Relaxed structures: PbS

In PbS, every Pb atom was replaced by Cd, Sn or Ba. Each began in the structure of PbS, and the atoms and the lattice relaxed within its symmetry.

PbS (Fm-3m), relaxed in PBEsol (SIESTA):
{"group": "Fm-3m", "cell": {"a": 5.936}, "sites": [["Pb", "4a", 0, 0, 0], ["S", "4b", 0, 0, 0.5]]}

CdS (Fm-3m), relaxed in PBEsol (SIESTA):
{"group": "Fm-3m", "cell": {"a": 5.416}, "sites": [["Cd", "4a", 0, 0, 0], ["S", "4b", 0, 0, 0.5]]}

SnS (Fm-3m), unstable to distortion according to a learned potential, relaxed in PBEsol (SIESTA):
{"group": "Fm-3m", "cell": {"a": 5.78}, "sites": [["S", "4b", 0, 0, 0.5], ["Sn", "4a", 0, 0, 0]]}

BaS (Fm-3m), held on the lattice of PbS, relaxed in PBE (VASP):
{"group": "Fm-3m", "cell": {"a": 6.006}, "sites": [["Ba", "4a", 0, 0, 0], ["S", "4b", 0, 0, 0.5]]}

BaS (Fm-3m), held on the lattice of PbS, relaxed in PBEsol (SIESTA):
{"group": "Fm-3m", "cell": {"a": 5.935}, "sites": [["Ba", "4a", 0, 0, 0], ["S", "4b", 0, 0, 0.5]]}
